Tetragonal MgY3Sn2 from first principles

This crystal was modelled from MgY3Ga2 (P4/mmm) by replacing Ga by Sn.

How was it computed?
We optimised the atoms and lattice with plane-wave r2SCAN in our DFT code, keeping the symmetry. For comparison we relaxed it with the hybrid HSE06 (our DFT code), PBEsol (our DFT code) and the machine-learned potential PET-MAD-S 1.6.

Computing times, on virtual CPUs of a shared AMD EPYC server
Method | k-points | One run
r2SCAN (our DFT code) | 10×10×3 | 50 s on 1 CPU
r2SCAN (VASP) | 10×10×3 | not given
PBEsol (our DFT code) | 10×10×3 | 26 s on 1 CPU
r2SCAN+rVV10 (VASP) | 10×10×3 | not given
HSE06 (our DFT code) | 8×8×3 | 92 s on 4 CPUs
PET-MAD-S 1.6 | n/a | under 1 s on 1 CPU
One run is the wall time to compute the 6-atom cell from scratch, at fixed geometry with those k-points, plus any analysis of its bands, orbitals and charges, which differs between methods.

A machine-learned potential finds that this structure, once disturbed, distorts and gains at least 29 meV per atom. HSE06 tends to make a metal's bands too wide and its moments too large, so a GGA is often nearer to measurement. The density of states is a broadened average over interpolated bands, and can be 20% or more from the value at the Fermi level itself.

What does the calculation predict?
Property | Method and value
Formation energy (eV/atom) | r2SCAN gives −0.533, HSE06 gives −0.540, PBEsol gives −0.534, PET-MAD-S 1.6 gives −0.554
Volume per atom (Å³) | r2SCAN gives 26.91, HSE06 gives 26.84, PBEsol gives 25.84, PET-MAD-S 1.6 gives 27.07
Density of states at E_F (states/eV per atom) | r2SCAN gives 0.67, HSE06 gives 0.50, PBEsol gives 0.68
Highest phonon at Γ (cm⁻¹) | HSE06 gives 231, PBEsol gives 232, PET-MAD-S 1.6 gives 205

It has no band gap in r2SCAN, and the states at the Fermi level are mainly Y d and Sn p. It has none in HSE06 either. VdW-DF2 in the program VASP disagrees on the formation energy, giving −0.369 eV/atom.

What is known of its stability?
At 0 K, r2SCAN finds it unstable against strain.

Where are the atoms?
The crystal is tetragonal (P4/mmm). Its primitive cell in POSCAR format:
MgY3Sn2
1.0
3.8404 0 0
0 3.8404 0
0 0 10.9487
Mg Sn Y
1 2 3
Direct
0.5 0.5 0.5
0.5 0.5 0.1753
0.5 0.5 0.8247
0 0 0
0 0 0.335
0 0 0.665